Crystal record: Nb3Mo8 (C2/m)

This crystal was modelled from W3Mo8 (C2/m) by replacing W by Nb.

Structure relaxed by r2SCAN in a DFT program. Relaxed separately: the hybrid HSE06, PBEsol and the machine-learned potential PET-OMat-S.

Computing times, on virtual CPUs of a shared AMD EPYC server
Method | k-points | One run
r2SCAN | 10×10×3 | 1.7 min on 1 CPU
PBEsol | 10×10×3 | 72 s on 1 CPU
r2SCAN+D3(BJ)-ATM+SOC | 10×10×3 | 71 s on 4 CPUs
HSE06 | 10×10×3 | 47 s on 12 CPUs
PET-OMat-S | n/a | under 1 s on 1 CPU
One run is the wall time to compute the 11-atom cell from scratch, at fixed geometry with those k-points, plus any analysis of its bands, orbitals and charges, which differs between methods.

HSE06 tends to make a metal's bands too wide and its moments too large, so a GGA is often nearer to measurement. The density of states is a broadened average over interpolated bands, and can be 20% or more from the value at the Fermi level itself.

The crystal is monoclinic (C2/m). Its primitive cell in fractional coordinates:
a, b, c = 5.299, 5.299, 11.485 Å; α, β, γ = 104.46°, 104.46°, 34.95°
Mo 0.1794 0.1794 0.2712
Mo 0.8206 0.8206 0.7288
Mo 0.27 0.27 0.9084
Mo 0.73 0.73 0.0916
Mo 0.3598 0.3598 0.5462
Mo 0.6402 0.6402 0.4538
Mo 0.4546 0.4546 0.1815
Mo 0.5454 0.5454 0.8185
Nb 0 0 0
Nb 0.0903 0.0903 0.637
Nb 0.9097 0.9097 0.363

At 0 K, PBEsol finds no imaginary vibration at the zone centre.

Property | r2SCAN | HSE06 | PBEsol | PET-OMat-S
Formation energy (eV/atom) | −0.098 | −0.105 | −0.093 | −0.077
Volume per atom (Å³) | 16.21 | 15.97 | 15.86 | 16.41
Bulk modulus (GPa) | 245 | n/a | 253 | 229
Density of states within 0.4 eV of E_F (states/eV per atom) | 0.51 | 0.42 | 0.54 | n/a
Shear modulus (GPa) | 104 | n/a | 106 | 90
Debye temperature from elasticity (K) | 430 | n/a | 433 | 401

It has no band gap in r2SCAN, and the states at the Fermi level are mainly Mo d. It has none in HSE06 either.

The measured bulk modulus is 235.8 GPa at 298 K (Katahara, 1977; on samples of about this composition whose sites are disordered), while r2SCAN gives 245 GPa.